Computed properties of Hf2Fe2Ir2SnAl (P-4m2)

This crystal was derived from Ti2Fe2Ir2InAl (P-4m2) by replacing In by Sn, then replacing Ti by Hf.

We optimised the atoms and lattice with plane-wave PBEsol in our DFT code, keeping the symmetry. We then ran SCAN+rVV10 (VASP) on the result. For comparison we relaxed it with the hybrid HSE06 (our DFT code) and the machine-learned potential PET-OMat-S.

Computing times, on virtual CPUs of a shared AMD EPYC server
Method | k-points | One run
PBEsol (our DFT code) | 9×9×6 | 2.2 min on 1 CPU
SCAN+rVV10 (VASP) | 9×9×6 | not given
r2SCAN (our DFT code) | 9×9×6 | 2 min on 1 CPU
HSE06 (our DFT code) | 7×7×5 | 71 s on 8 CPUs
PET-OMat-S | n/a | under 1 s on 1 CPU
PBEsol+DMFT (w2dynamics) | 10×10×6 | not given
One run is the wall time to compute the 8-atom cell from scratch, at fixed geometry with those k-points, plus any analysis of its bands, orbitals and charges, which differs between methods. DMFT's k-points and times are for primitive cells, which can have fewer atoms, and one run covers its bands and all the iterations of its loop.

PBEsol: This metal's shear constants change too much with the k-mesh or smearing to give. HSE06 tends to make a metal's bands too wide and its moments too large, so a GGA is often nearer to measurement. SCAN+rVV10 is the meta-GGA SCAN with nonlocal correlation for dispersion forces. The density of states is a broadened average over interpolated bands, and can be 20% or more from the value at the Fermi level itself. The spins were started parallel, and another order may lie lower.

data_Hf2Fe2Ir2SnAl
_symmetry_space_group_name_H-M 'P-4m2'
_symmetry_Int_Tables_number 115
_cell_length_a 4.359
_cell_length_b 4.359
_cell_length_c 6.354
_cell_angle_alpha 90
_cell_angle_beta 90
_cell_angle_gamma 90
loop_
_atom_site_label
_atom_site_fract_x
_atom_site_fract_y
_atom_site_fract_z
Al1 0 0 0.5
Hf1 0 0 0
Hf2 0.5 0.5 0.5
Fe1 0 0.5 0.2562
Sn1 0.5 0.5 0
Ir1 0.5 0 0.2609

Property | PBEsol | HSE06 | PET-OMat-S | SCAN+rVV10
Formation energy (eV/atom) | −0.577 | −0.544 | −0.576 | n/a
Spin moment per atom (μB) | 0.13 | 0.13 | n/a | 0.13
Volume per atom (Å³) | 15.09 | 15.41 | 15.52 | n/a
Bulk modulus (GPa) | 211 | 201 | 188 | n/a
Density of states at E_F (states/eV per atom) | 0.42 | 0.11 | n/a | 0.35
Highest phonon at Γ (cm⁻¹) | 288 | 294 | 294 | n/a

It has no band gap in PBEsol. It has none in HSE06 either. Dynamical mean-field theory (PBEsol+DMFT in w2dynamics; U = 6.6 eV and J = 0.82 eV on Fe d) describes the paramagnet at 600 K. Such results depend on U and J. The paramagnet is a metal whose quasiparticles are damped, so its mass enhancement is rough. It has a mass enhancement of 2.2 and unscreened d moments of up to 0.8 μB.

At 0 K, PBEsol finds no imaginary vibration at the zone centre.